Computed properties of Nb8C5N (Cmmm)

Nb8C5N was derived from Mo4N3 (I4/mmm; itself made from Nb4N3 by substitution) by replacing Mo by Nb, then replacing 83.3% of the N by C in an ordered pattern.

Method
VASP relaxed the cell in LDA, with PBE PAW potentials (C, N, Nb_sv), a 520 eV cutoff, Gaussian smearing of 0.1 eV. A copy was also relaxed with the machine-learned potential PET-OMAD-S.

Computing times, on virtual CPUs of a shared server
Method | k-points | One run
LDA (VASP) | 7×7×6 | 4.7 min on 2 CPUs
PET-OMAD-S | n/a | under 1 s on 1 CPU
One run is the wall time to compute the 14-atom cell from scratch, at fixed geometry with those k-points, plus any analysis of its bands, orbitals and charges, which differs between methods.

The density of states is a broadened average over interpolated bands, and can be 20% or more from the value at the Fermi level itself. The formation energy's elemental references include diamond-cubic C.

Structure
data_Nb8C5N
_symmetry_space_group_name_H-M 'Cmmm'
_symmetry_Int_Tables_number 65
_cell_length_a 6.208
_cell_length_b 8.784
_cell_length_c 6.212
_cell_angle_alpha 90
_cell_angle_beta 90
_cell_angle_gamma 90
loop_
_atom_site_label
_atom_site_fract_x
_atom_site_fract_y
_atom_site_fract_z
C1 0.25 0.25 0.2513
N1 0 0 0
C2 0 0.5 0.5
Nb1 0.2531 0 0.2435
Nb2 0 0.2388 0
Nb3 0 0.2641 0.5

Properties
Formation energy (eV/atom): LDA gives −0.721, PET-OMAD-S gives −0.731
Volume per atom (Å³): LDA gives 12.10, PET-OMAD-S gives 12.23
Bulk modulus (GPa): PET-OMAD-S gives 246
Density of states within 0.4 eV of E_F (states/eV per atom): LDA gives 0.42

It has no band gap in LDA, and the states at the Fermi level are mainly Nb d.

Stability
At 0 K, PET-OMAD-S finds no imaginary vibration in a supercell of 56 atoms. Its LDA energy of mixing from Nb4N3 and Nb4C3 in the I4/mmm structure is +3 meV/atom.